Relaxed structures: Hf2W2AlC3

One point defect at a time was put into Hf2W2AlC3: Al vacancy; W-on-Hf antisite (3-fold site). The perfect cell has 48 atoms. Its lattice was held, and the atoms relaxed.

Hf2W2AlC3 (P-3m1), relaxed in PBE (VASP):
{"group": "P-3m1", "cell": {"a": 3.212, "c": 23.924}, "sites": [["Al", "2d", "1/3", "2/3", 0.7364], ["C", "1a", 0, 0, 0], ["C", "1b", 0, 0, 0.5], ["C", "2d", "1/3", "2/3", 0.115], ["C", "2d", "1/3", "2/3", 0.3958], ["Hf", "2c", 0, 0, 0.1657], ["Hf", "2d", "1/3", "2/3", 0.9448], ["W", "2c", 0, 0, 0.3538], ["W", "2d", "1/3", "2/3", 0.5547]]}

A neutral Al vacancy in Hf2W2AlC3 (P-3m1), 48-atom cell, relaxed in PBE (VASP):
{"group": "P31m", "cell": {"a": 5.563, "c": 23.924}, "sites": [["Al", "2b", "1/3", "2/3", 0.2636], ["Al", "3c", 0, 0.3335, 0.7365], ["C", "1a", 0, 0, 0.6054], ["C", "1a", 0, 0, 0.8853], ["C", "2b", "1/3", "2/3", 0.6034], ["C", "2b", "1/3", "2/3", 0.8854], ["C", "3c", 0, 0.3229, 0.3938], ["C", "3c", 0, 0.3353, 0.1162], ["C", "3c", 0, 0.6644, 0.4992], ["C", "3c", 0, 0.6671, 0.0006], ["Hf", "1a", 0, 0, 0.0554], ["Hf", "2b", "1/3", "2/3", 0.0553], ["Hf", "3c", 0, 0.3332, 0.9453], ["Hf", "3c", 0, 0.6651, 0.166], ["Hf", "3c", 0, 0.6666, 0.8348], ["W", "1a", 0, 0, 0.4423], ["W", "2b", "1/3", "2/3", 0.4465], ["W", "3c", 0, 0.3302, 0.5548], ["W", "3c", 0, 0.6425, 0.3534], ["W", "3c", 0, 0.6657, 0.6461]]}

A neutral W-on-Hf antisite (3-fold site) in Hf2W2AlC3 (P-3m1), 48-atom cell, relaxed in PBE (VASP):
{"group": "P31m", "cell": {"a": 5.563, "c": 23.924}, "sites": [["Al", "3c", 0, 0.3323, 0.2635], ["Al", "3c", 0, 0.7004, 0.7393], ["C", "1a", 0, 0, 0.5013], ["C", "1a", 0, 0, 0.9976], ["C", "2b", "1/3", "2/3", 0.5018], ["C", "2b", "1/3", "2/3", 0.998], ["C", "3c", 0, 0.3277, 0.8823], ["C", "3c", 0, 0.3365, 0.6064], ["C", "3c", 0, 0.6656, 0.3968], ["C", "3c", 0, 0.6666, 0.1134], ["Hf", "1a", 0, 0, 0.1644], ["Hf", "2b", "1/3", "2/3", 0.1644], ["Hf", "2b", "1/3", "2/3", 0.8307], ["Hf", "3c", 0, 0.3327, 0.0533], ["Hf", "3c", 0, 0.6653, 0.9423], ["W", "1a", 0, 0, 0.3547], ["W", "1a", 0, 0, 0.6459], ["W", "1a", 0, 0, 0.8367], ["W", "2b", "1/3", "2/3", 0.3547], ["W", "2b", "1/3", "2/3", 0.6497], ["W", "3c", 0, 0.3304, 0.4465], ["W", "3c", 0, 0.6629, 0.5566]]}
